TmMn2B2C (I4/mmm)

TmMn2B2C was derived from TmNi2B2C (I4/mmm) by replacing Ni by Mn.

VASP relaxed the cell in PBE, with PBE PAW potentials (B, C, Mn_pv, Tm), a 520 eV cutoff, Gaussian smearing of 0.1 eV. A copy was also relaxed with the machine-learned potential SevenNet-l3i5.

Computing times, on virtual CPUs of a shared server
Method | k-points | One run
PBE (VASP) | 11×11×11 | 2.5 min on 12 CPUs
SevenNet-l3i5 | n/a | under 1 s on 1 CPU
One run is the wall time to compute the 6-atom cell from scratch, at fixed geometry with those k-points, plus any analysis of its bands, orbitals and charges, which differs between methods.

The density of states is a broadened average over interpolated bands, and can be 20% or more from the value at the Fermi level itself. The formation energy's elemental references include diamond-cubic C and antiferromagnetic fcc Mn. PBE: Without U the 4f levels lie too near the Fermi level. The spins were started parallel, and another order may lie lower.

The crystal is tetragonal (I4/mmm). Its primitive cell in extended XYZ format, in Å:
6
Lattice="0 0 -3.5585 0 -3.5585 0 -5.4914 1.7792 -1.7792" pbc="T T T"
B -1.476 -1.779 -1.779
B -4.015 0 -3.558
C 0 -1.779 -1.779
Mn -2.746 -1.779 -3.558
Mn -2.746 0 -1.779
Tm 0 0 0

At 0 K, SevenNet-l3i5 finds it unstable, with imaginary vibration in a supercell of 24 atoms (down to 98i cm⁻¹).

Property | PBE | SevenNet-l3i5
Formation energy (eV/atom) | −0.274 | −0.356
Spin moment per atom (μB) | 1.04 | n/a
Volume per atom (Å³) | 11.59 | 10.98
Bulk modulus (GPa) | n/a | 173
Density of states at E_F (states/eV per atom) | 1.53 | n/a

It has no band gap in PBE, and the states at the Fermi level are mainly Tm f and Mn d.